Relaxed structures: In3AlGa2P3As3

One point defect at a time was put into In3AlGa2P3As3: In-on-P antisite; P-on-As antisite (next to 1 Al and 3 In); H interstitial. The perfect cell has 36 atoms. Its lattice was held, and the atoms relaxed.

A neutral In-on-P antisite in In3AlGa2P3As3 (P31m), 36-atom cell, spin-polarized, relaxed in PBE:
36
Lattice="-6.1709 -3.5628 6.8228 -6.1709 3.5628 -6.8228 0 -7.1255 -6.8228" pbc="T T T"
As -6.127 -1.213 -11.29
As -8.284 -4.774 -11.206
As -4.164 -4.838 -11.17
P -2.083 -5.961 -7.589
P -6.122 -5.927 -7.561
P -4.1 -2.383 -7.604
P -8.16 -2.334 -7.586
P -6.173 1.109 -7.586
In -10.213 -5.979 -7.502
Ga -4.096 -4.759 -6.886
Al -6.15 -1.2 -6.882
Ga -8.078 -4.657 -6.82
As -6.352 -8.208 -4.491
As -4.06 -4.75 -4.394
As -6.161 -1.193 -4.4
As -2.031 -1.234 -4.394
As -10.293 -1.127 -4.383
As -8.177 -4.663 -4.347
In -10.216 -5.978 -3.379
In -2.002 -5.959 -3.341
In -6.143 -5.89 -3.331
In -4.111 -2.377 -3.329
In -8.247 -2.304 -3.296
In -6.242 1.169 -3.296
P -6.164 -5.904 -0.766
P -8.213 -2.423 -0.738
P -4.118 -2.373 -0.748
Al -6.378 -8.193 -0.089
Ga -8.212 -4.761 -0.063
Al -6.187 -1.178 -0.099
Ga -4.071 -4.757 -0.036
Ga -10.29 -1.364 0.003
Ga -2.03 -1.222 -0.036
In -4.324 -2.254 3.378
In -6.126 -5.975 3.481
In -8.255 -2.424 3.492

A neutral P-on-As antisite (next to 1 Al and 3 In) in In3AlGa2P3As3 (P31m), 36-atom cell, relaxed in PBE:
{"group": "R3m", "cell": {"a": 12.342, "c": 20.468}, "sites": [["Al", "3a", 0, 0, 0.2193], ["Al", "3a", 0, 0, 0.5528], ["Al", "3a", 0, 0, 0.8899], ["As", "3a", 0, 0, 0.3401], ["As", "3a", 0, 0, 0.6737], ["As", "18c", 0.0003, 0.3335, 0.6748], ["Ga", "18c", 0.0001, 0.3329, 0.2199], ["In", "9b", 0.217, 0.1085, 0.0571], ["In", "9b", 0.221, 0.1105, 0.7263], ["In", "9b", 0.2215, 0.1108, 0.3921], ["P", "3a", 0, 0, 0.0071], ["P", "9b", 0.2207, 0.1104, 0.8528], ["P", "9b", 0.2207, 0.1104, 0.184], ["P", "9b", 0.2214, 0.1107, 0.5184]]}

A neutral H interstitial in In3AlGa2P3As3 (P31m), 36-atom cell, relaxed in PBE:
37
Lattice="-6.1709 -3.5628 6.8228 -6.1709 3.5628 -6.8228 0 -7.1255 -6.8228" pbc="T T T"
As -8.11 -4.68 -11.201
As -6.161 -1.193 -11.169
As -4.123 -4.756 -11.137
H -10.244 -5.962 -8.724
P -6.163 -5.931 -7.528
P -2.051 -5.911 -7.537
P -8.197 -2.362 -7.534
P -4.123 -2.37 -7.522
P -6.167 1.155 -7.534
P -10.293 -5.933 -7.284
Ga -8.178 -4.709 -6.796
Ga -4.108 -4.744 -6.833
Al -6.171 -1.187 -6.84
As -6.318 -8.228 -4.42
As -10.287 -1.325 -4.378
As -6.159 -1.194 -4.362
As -8.228 -4.74 -4.315
As -4.111 -4.74 -4.338
As -2.065 -1.195 -4.338
In -10.28 -5.941 -3.278
In -6.161 -5.904 -3.276
In -2.058 -5.897 -3.276
In -8.187 -2.37 -3.269
In -4.117 -2.373 -3.269
In -6.156 1.15 -3.269
P -6.191 -5.956 -0.714
P -8.23 -2.385 -0.705
P -4.118 -2.373 -0.675
Al -6.205 -1.168 -0.063
Al -6.23 -8.279 0.011
Ga -8.231 -4.759 -0.01
Ga -4.116 -4.798 -0.047
Ga -10.296 -1.251 0.027
Ga -2.017 -1.162 -0.047
In -4.134 -2.363 2.692
In -6.207 -5.957 3.547
In -8.252 -2.401 3.546
